Monoclinic Y3Ag4InSe8 from first principles

Y3Ag4InSe8 was derived from Y3Ag4InS8 (C2/m) by replacing S by Se.

Method
The geometry is from PBEsol (our DFT code, 420 eV cutoff) under symmetry constraints. Single-point runs followed with the hybrid HSE06 (our DFT code). Values from the machine-learned potential MACE-MPA-0 follow a separate relaxation.

Computing times, on virtual CPUs of a shared Intel Xeon server
Method | k-points | One run
PBEsol (our DFT code) | 4×4×4 | 3.5 min on 2 CPUs
r2SCAN (VASP) | 4×4×4 | not given
MGGAC (VASP) | 4×4×4 | not given
HSE06 (our DFT code) | 2×2×2 | 3.4 min on 2 CPUs
MACE-MPA-0 | n/a | under 1 s on 1 CPU
One run is the wall time to compute the 16-atom cell from scratch, at fixed geometry with those k-points, plus any analysis of its bands, orbitals and charges, which differs between methods.

Structure
{"space_group": "C2/m (No. 12)", "abc_angstrom": [14.399, 8.271, 9.299], "angles": [90, 122.68, 90], "sites": [["Se", "4i", 0.0995, 0, 0.3094], ["Se", "4i", 0.5964, 0, 0.3102], ["Se", "8j", 0.3522, 0.2436, 0.3106], ["Y", "2c", 0, 0, 0.5], ["Y", "4f", 0.25, 0.25, 0.5], ["Ag", "2a", 0, 0, 0], ["Ag", "2b", 0, 0.5, 0], ["Ag", "4e", 0.25, 0.25, 0], ["In", "2d", 0, 0.5, 0.5]]}

Y has 6 Se at 2.82 to 2.84 Å; In has 6 Se at 2.76 to 2.77 Å.

Properties
Property | PBEsol | HSE06 | MACE-MPA-0
Band gap (eV) | 0.42 | 1.36 | n/a
Formation energy (eV/atom) | −0.872 | n/a | −0.941
Volume per atom (Å³) | 29.13 | n/a | 31.00
Harmonic-mean hole mass (m_e) | 0.41 | n/a | n/a
Highest TO phonon at Γ (cm⁻¹) | 264 | n/a | 244

In PBEsol the gap is direct; the valence edge is mainly Se p; the conduction edge is mainly In s and Y d.

Stability
At 0 K, PBEsol finds almost no stiffness against one strain.